Tetragonal Ba2LiAg3Al4 from first principles

Ba2LiAg3Al4 was modelled from Ba2MgAg3Sn4 (P-4m2) by replacing Mg by Li, then replacing Sn by Al.

Method
Structure relaxed by r2SCAN in the program VASP. Also run on that structure: PBEsol+D3(BJ) (Quantum ESPRESSO). Relaxed separately: PBEsol (VASP) and the machine-learned potential PET-OMat-S.

Computing times, on virtual CPUs of a shared Intel Xeon server
Method | k-points | One run
r2SCAN (VASP) | 7×7×3 | not given
PBEsol (VASP) | 7×7×3 | not given
PBEsol+D3(BJ) (Quantum ESPRESSO) | 7×7×3 | 4.7 min on 4 CPUs
PET-OMat-S | n/a | under 1 s on 1 CPU
One run is the wall time to compute the 10-atom cell from scratch, at fixed geometry with those k-points, plus any analysis of its bands, orbitals and charges, which differs between methods.

Optical values are for the mean permittivity over polarisations, from direct transitions, broadened by 0.1 eV or more, and lack excitons, local fields and phonons. They have a k-mesh of their own (10×10×4), which can leave them a few per cent off. Free electrons have Gaussian fillings of 0.2 eV here, and an assumed damping of 0.1 eV. In tests on known metals, the reflectance of orange or red light was typically 5 points off, but up to 30 in coloured ones such as copper and gold. In tests on known crystals, the index and extinction at 193 nm were typically 0.1 off, and at times 0.6. The density of states is a broadened average over interpolated bands, and can be 20% or more from the value at the Fermi level itself.

Structure
The crystal is tetragonal (P-4m2). Its primitive cell in POSCAR format:
Ba2LiAg3Al4
1.0
4.7637 0 0
0 4.7637 0
0 0 10.4541
Li Ag Al Ba
1 3 4 2
Direct
0 0 0
0.5 0.5 0
0 0.5 0.6271
0.5 0 0.3729
0.5 0.5 0.5
0 0 0.5
0 0.5 0.8816
0.5 0 0.1184
0 0.5 0.2479
0.5 0 0.7521

Properties
Property | Method and value
Formation energy (eV/atom) | r2SCAN gives −0.171, PBEsol gives −0.182, PET-OMat-S gives −0.164
Volume per atom (Å³) | r2SCAN gives 23.72, PBEsol gives 22.88, PET-OMat-S gives 24.15
Reflectance at 589 nm (%) | r2SCAN gives 65.4, PBEsol gives 61.1
Refractive index at 589 nm | r2SCAN gives 1.44, PBEsol gives 1.69
Extinction coefficient at 193 nm | r2SCAN gives 1.65, PBEsol gives 1.58
Bulk modulus (GPa) | PET-OMat-S gives 44
Density of states at E_F (states/eV per atom) | r2SCAN gives 0.58, PBEsol gives 0.64, PBEsol+D3(BJ) gives 0.64

It has no band gap in r2SCAN.

Stability
At 0 K, PET-OMat-S finds it unstable, with imaginary vibration in a supercell of 40 atoms (down to 32i cm⁻¹).